Relaxed structures: Nb2WTa5

In Nb2WTa5, every W atom was replaced by Ti or Co. Each began in the structure of Nb2WTa5, and the atoms and the lattice relaxed within its symmetry.

Nb2TiTa5 (Imm2), relaxed in PBEsol:
{"group": "Imm2", "cell": {"a": 3.273, "b": 4.614, "c": 18.499}, "sites": [["Nb", "2a", 0, 0, 0.0014], ["Nb", "2b", 0, 0.5, 0.6246], ["Ta", "2a", 0, 0, 0.2486], ["Ta", "2a", 0, 0, 0.4969], ["Ta", "2a", 0, 0, 0.753], ["Ta", "2b", 0, 0.5, 0.1249], ["Ta", "2b", 0, 0.5, 0.8713], ["Ti", "2b", 0, 0.5, 0.3793]]}

Nb2CoTa5 (Imm2), relaxed in PBEsol:
{"group": "Imm2", "cell": {"a": 3.244, "b": 4.588, "c": 17.902}, "sites": [["Co", "2b", 0, 0.5, 0.3745], ["Nb", "2a", 0, 0, 0.9928], ["Nb", "2b", 0, 0.5, 0.6251], ["Ta", "2a", 0, 0, 0.2514], ["Ta", "2a", 0, 0, 0.497], ["Ta", "2a", 0, 0, 0.7594], ["Ta", "2b", 0, 0.5, 0.1256], ["Ta", "2b", 0, 0.5, 0.8742]]}
